Crystal record: HfMoV2O8 (P2)

This crystal was derived from HfTiV2O8 (P2; itself made from TiO2 by substitution) by replacing Ti by Mo.

We optimised the atoms and lattice with plane-wave PBEsol in VASP, keeping the symmetry. We then ran r2SCAN (VASP) on the result. For comparison we relaxed it with the machine-learned potential CHGNet 0.3.0.

Computing times, on virtual CPUs of a shared server
Method | k-points | One run
PBEsol (VASP) | 6×6×6 | 3.4 min on 12 CPUs
r2SCAN (VASP) | 6×6×6 | 19 min on 8 CPUs
CHGNet 0.3.0 | n/a | under 1 s on 1 CPU
One run is the wall time to compute the 12-atom cell from scratch, at fixed geometry with those k-points, plus any analysis of its bands, orbitals and charges, which differs between methods.

A machine-learned potential finds that this structure, once disturbed, distorts and gains at least 20 meV per atom. PBEsol often misses the gap of magnetic compounds like this one. The density of states is a broadened average over interpolated bands, and can be 20% or more from the value at the Fermi level itself. Bulk HfMoV2O8 was computed with parallel spins. At its relaxed geometry under PBEsol, one antiparallel start ends about 70 meV per magnetic atom higher, and no other order was tried.

The crystal is monoclinic, P2 (No. 3), with a = 5.430 Å, b = 5.430 Å, c = 5.547 Å, β = 119.1°. Its sites are O 2e (0.291, 0.759, 0.096), 2e (0.206, 0.001, 0.413), 2e (0.801, 0.239, 0.091), 2e (0.282, 0.502, 0.566); Mo 1b (0, 0.247, 1/2); V 1a (0, 0.990, 0), 1d (1/2, 0.754, 1/2); Hf 1c (1/2, 0.505, 0).

Property | PBEsol | CHGNet 0.3.0 | r2SCAN
Formation energy (eV/atom) | −2.537 | n/a | n/a
Spin moment per atom (μB) | 0.31 | n/a | 0.33
Volume per atom (Å³) | 11.91 | 12.76 | n/a
Density of states within 0.4 eV of E_F (states/eV per atom) | 0.59 | n/a | 0.51

It has no band gap in PBEsol, and the states at the Fermi level are mainly V d and Mo d.

At 0 K, CHGNet 0.3.0 finds it unstable, with imaginary vibration at the zone centre (down to 181i cm⁻¹).